Relaxed structures: Ca3AuN

The amount of C in Ca3AuN was varied, by putting it in place of one N atom in cells of 35 and 20 atoms. In each cell the atoms and the lattice relaxed.

Ca3AuN (Pm-3m), relaxed in PBEsol (Quantum ESPRESSO):
{"group": "Pm-3m", "cell": {"a": 4.765}, "sites": [["Au", "1a", 0, 0, 0], ["Ca", "3c", 0, 0.5, 0.5], ["N", "1b", 0.5, 0.5, 0.5]]}

C substituting for N in Ca3AuN (Pm-3m), 14.3% C, relaxed in PBEsol (Quantum ESPRESSO):
{"group": "R-3", "cell": {"a": 17.92, "c": 8.29}, "sites": [["Au", "3a", 0, 0, 0], ["Au", "18f", 0.0478, 0.2395, 0.6678], ["C", "3b", 0, 0, 0.5], ["Ca", "9e", 0, 0.5, 0], ["Ca", "18f", 0.0232, 0.6196, 0.335], ["Ca", "18f", 0.0236, 0.1211, 0.3296], ["Ca", "18f", 0.0723, 0.8565, 0.9998], ["N", "18f", 0.0479, 0.2394, 0.1644]]}

C substituting for N in Ca3AuN (Pm-3m), 25% C, relaxed in PBEsol (Quantum ESPRESSO):
{"group": "Im-3m", "cell": {"a": 9.608}, "sites": [["Au", "8c", 0.25, 0.25, 0.25], ["C", "2a", 0, 0, 0], ["Ca", "12d", 0, 0.25, 0.5], ["Ca", "12e", 0, 0, 0.254], ["N", "6b", 0, 0, 0.5]]}
